Relaxed structures: LaCr2Si2C

In LaCr2Si2C, a fraction x of the Si atoms was replaced by Ge. Every composition used one cell of 12 atoms with 4 of these sites, and the atoms and the lattice relaxed.

LaCr2Si2C (P4/mmm), spin-polarized, relaxed in PBEsol:
{"group": "P4/mmm", "cell": {"a": 3.968, "c": 5.384}, "sites": [["C", "1b", 0, 0, 0.5], ["Cr", "2e", 0, 0.5, 0.5], ["La", "1a", 0, 0, 0], ["Si", "2h", 0.5, 0.5, 0.2384]]}

LaCr2SiGeC (P4mm), spin-polarized, relaxed in PBEsol:
{"group": "P4mm", "cell": {"a": 3.983, "c": 5.462}, "sites": [["C", "1a", 0, 0, 0.499], ["Cr", "2c", 0, 0.5, 0.5069], ["Ge", "1b", 0.5, 0.5, 0.2311], ["La", "1a", 0, 0, 0.9987], ["Si", "1b", 0.5, 0.5, 0.7574]]}

La2Cr4SiGe3C2 (I4mm), spin-polarized, relaxed in PBEsol:
{"group": "I4mm", "cell": {"a": 5.647, "c": 11.003}, "sites": [["C", "4b", 0, 0.5, 0.2499], ["Cr", "8c", 0.2492, 0.2492, 0.7518], ["Ge", "2a", 0, 0, 0.1143], ["Ge", "2a", 0, 0, 0.3829], ["Ge", "2a", 0, 0, 0.6189], ["La", "4b", 0, 0.5, 0.4997], ["Si", "2a", 0, 0, 0.8777]]}

LaCr2Ge2C (P4/mmm), spin-polarized, relaxed in PBEsol:
{"group": "P4/mmm", "cell": {"a": 4.002, "c": 5.545}, "sites": [["C", "1b", 0, 0, 0.5], ["Cr", "2e", 0, 0.5, 0.5], ["Ge", "2h", 0.5, 0.5, 0.2354], ["La", "1a", 0, 0, 0]]}
